Relaxed structures: MgZr3

In MgZr3, every Mg atom was replaced by Ag, In or Sn. Each began in the structure of MgZr3, and the atoms and the lattice relaxed within its symmetry.

MgZr3 (I4/mmm), relaxed in r2SCAN (our DFT code):
{"group": "I4/mmm", "cell": {"a": 4.438, "c": 9.144}, "sites": [["Mg", "2a", 0, 0, 0], ["Zr", "2b", 0, 0, 0.5], ["Zr", "4d", 0, 0.5, 0.25]]}

MgZr3 (I4/mmm), relaxed in PBEsol (our DFT code):
{"group": "I4/mmm", "cell": {"a": 4.383, "c": 9.004}, "sites": [["Mg", "2a", 0, 0, 0], ["Zr", "2b", 0, 0, 0.5], ["Zr", "4d", 0, 0.5, 0.25]]}

MgZr3 (I4/mmm), relaxed in LDA (VASP):
{"group": "I4/mmm", "cell": {"a": 4.341, "c": 8.915}, "sites": [["Mg", "2a", 0, 0, 0], ["Zr", "2b", 0, 0, 0.5], ["Zr", "4d", 0, 0.5, 0.25]]}

MgZr3 (I4/mmm), relaxed in MS-B86bl (VASP):
{"group": "I4/mmm", "cell": {"a": 4.442, "c": 9.133}, "sites": [["Mg", "2a", 0, 0, 0], ["Zr", "2b", 0, 0, 0.5], ["Zr", "4d", 0, 0.5, 0.25]]}

MgZr3 (I4/mmm), relaxed in HSE06 (our DFT code):
{"group": "I4/mmm", "cell": {"a": 4.432, "c": 9.146}, "sites": [["Mg", "2a", 0, 0, 0], ["Zr", "2b", 0, 0, 0.5], ["Zr", "4d", 0, 0.5, 0.25]]}

MgZr3 (I4/mmm), relaxed in HISS (our DFT code):
{"group": "I4/mmm", "cell": {"a": 4.439, "c": 9.221}, "sites": [["Mg", "2a", 0, 0, 0], ["Zr", "2b", 0, 0, 0.5], ["Zr", "4d", 0, 0.5, 0.25]]}

AgZr3 (I4/mmm), relaxed in r2SCAN (our DFT code):
{"group": "I4/mmm", "cell": {"a": 4.305, "c": 9.19}, "sites": [["Ag", "2a", 0, 0, 0], ["Zr", "2b", 0, 0, 0.5], ["Zr", "4d", 0, 0.5, 0.25]]}

AgZr3 (I4/mmm), relaxed in PBEsol (our DFT code):
{"group": "I4/mmm", "cell": {"a": 4.263, "c": 9.017}, "sites": [["Ag", "2a", 0, 0, 0], ["Zr", "2b", 0, 0, 0.5], ["Zr", "4d", 0, 0.5, 0.25]]}

AgZr3 (I4/mmm), relaxed in LDA (VASP):
{"group": "I4/mmm", "cell": {"a": 4.228, "c": 8.917}, "sites": [["Ag", "2a", 0, 0, 0], ["Zr", "2b", 0, 0, 0.5], ["Zr", "4d", 0, 0.5, 0.25]]}

AgZr3 (I4/mmm), relaxed in MS-B86bl (VASP):
{"group": "I4/mmm", "cell": {"a": 4.307, "c": 9.145}, "sites": [["Ag", "2a", 0, 0, 0], ["Zr", "2b", 0, 0, 0.5], ["Zr", "4d", 0, 0.5, 0.25]]}

AgZr3 (I4/mmm), relaxed in HSE06 (our DFT code):
{"group": "I4/mmm", "cell": {"a": 4.305, "c": 9.232}, "sites": [["Ag", "2a", 0, 0, 0], ["Zr", "2b", 0, 0, 0.5], ["Zr", "4d", 0, 0.5, 0.25]]}

AgZr3 (I4/mmm), relaxed in HISS (our DFT code):
{"group": "I4/mmm", "cell": {"a": 4.303, "c": 9.334}, "sites": [["Ag", "2a", 0, 0, 0], ["Zr", "2b", 0, 0, 0.5], ["Zr", "4d", 0, 0.5, 0.25]]}

InZr3 (I4/mmm), relaxed in LDA (VASP):
{"group": "I4/mmm", "cell": {"a": 4.293, "c": 9.163}, "sites": [["In", "2a", 0, 0, 0], ["Zr", "2b", 0, 0, 0.5], ["Zr", "4d", 0, 0.5, 0.25]]}

InZr3 (I4/mmm), relaxed in MS-B86bl (VASP):
{"group": "I4/mmm", "cell": {"a": 4.372, "c": 9.391}, "sites": [["In", "2a", 0, 0, 0], ["Zr", "2b", 0, 0, 0.5], ["Zr", "4d", 0, 0.5, 0.25]]}

InZr3 (I4/mmm), relaxed in HSE06 (our DFT code):
{"group": "I4/mmm", "cell": {"a": 4.361, "c": 9.471}, "sites": [["In", "2a", 0, 0, 0], ["Zr", "2b", 0, 0, 0.5], ["Zr", "4d", 0, 0.5, 0.25]]}

InZr3 (I4/mmm), relaxed in HISS (our DFT code):
{"group": "I4/mmm", "cell": {"a": 4.357, "c": 9.543}, "sites": [["In", "2a", 0, 0, 0], ["Zr", "2b", 0, 0, 0.5], ["Zr", "4d", 0, 0.5, 0.25]]}

SnZr3 (I4/mmm), relaxed in r2SCAN (our DFT code):
{"group": "I4/mmm", "cell": {"a": 4.349, "c": 9.55}, "sites": [["Sn", "2a", 0, 0, 0], ["Zr", "2b", 0, 0, 0.5], ["Zr", "4d", 0, 0.5, 0.25]]}

SnZr3 (I4/mmm), relaxed in PBEsol (our DFT code):
{"group": "I4/mmm", "cell": {"a": 4.302, "c": 9.403}, "sites": [["Sn", "2a", 0, 0, 0], ["Zr", "2b", 0, 0, 0.5], ["Zr", "4d", 0, 0.5, 0.25]]}

SnZr3 (I4/mmm), relaxed in LDA (VASP):
{"group": "I4/mmm", "cell": {"a": 4.268, "c": 9.323}, "sites": [["Sn", "2a", 0, 0, 0], ["Zr", "2b", 0, 0, 0.5], ["Zr", "4d", 0, 0.5, 0.25]]}

SnZr3 (I4/mmm), relaxed in MS-B86bl (VASP):
{"group": "I4/mmm", "cell": {"a": 4.347, "c": 9.505}, "sites": [["Sn", "2a", 0, 0, 0], ["Zr", "2b", 0, 0, 0.5], ["Zr", "4d", 0, 0.5, 0.25]]}

SnZr3 (I4/mmm), relaxed in HSE06 (our DFT code):
{"group": "I4/mmm", "cell": {"a": 4.341, "c": 9.547}, "sites": [["Sn", "2a", 0, 0, 0], ["Zr", "2b", 0, 0, 0.5], ["Zr", "4d", 0, 0.5, 0.25]]}

SnZr3 (I4/mmm), relaxed in HISS (our DFT code):
{"group": "I4/mmm", "cell": {"a": 4.341, "c": 9.557}, "sites": [["Sn", "2a", 0, 0, 0], ["Zr", "2b", 0, 0, 0.5], ["Zr", "4d", 0, 0.5, 0.25]]}

AgZr3 (I4/mmm), held on the lattice of MgZr3, relaxed in r2SCAN (our DFT code):
{"group": "I4/mmm", "cell": {"a": 4.438, "c": 9.143}, "sites": [["Ag", "2a", 0, 0, 0], ["Zr", "2b", 0, 0, 0.5], ["Zr", "4d", 0, 0.5, 0.25]]}

AgZr3 (I4/mmm), held on the lattice of MgZr3, relaxed in PBEsol (our DFT code):
{"group": "I4/mmm", "cell": {"a": 4.383, "c": 9.004}, "sites": [["Ag", "2a", 0, 0, 0], ["Zr", "2b", 0, 0, 0.5], ["Zr", "4d", 0, 0.5, 0.25]]}

AgZr3 (I4/mmm), held on the lattice of MgZr3, relaxed in LDA (VASP):
{"group": "I4/mmm", "cell": {"a": 4.341, "c": 8.915}, "sites": [["Ag", "2a", 0, 0, 0], ["Zr", "2b", 0, 0, 0.5], ["Zr", "4d", 0, 0.5, 0.25]]}

AgZr3 (I4/mmm), held on the lattice of MgZr3, relaxed in MS-B86bl (VASP):
{"group": "I4/mmm", "cell": {"a": 4.442, "c": 9.133}, "sites": [["Ag", "2a", 0, 0, 0], ["Zr", "2b", 0, 0, 0.5], ["Zr", "4d", 0, 0.5, 0.25]]}

AgZr3 (I4/mmm), held on the lattice of MgZr3, relaxed in HSE06 (our DFT code):
{"group": "I4/mmm", "cell": {"a": 4.432, "c": 9.146}, "sites": [["Ag", "2a", 0, 0, 0], ["Zr", "2b", 0, 0, 0.5], ["Zr", "4d", 0, 0.5, 0.25]]}

AgZr3 (I4/mmm), held on the lattice of MgZr3, relaxed in HISS (our DFT code):
{"group": "I4/mmm", "cell": {"a": 4.439, "c": 9.221}, "sites": [["Ag", "2a", 0, 0, 0], ["Zr", "2b", 0, 0, 0.5], ["Zr", "4d", 0, 0.5, 0.25]]}
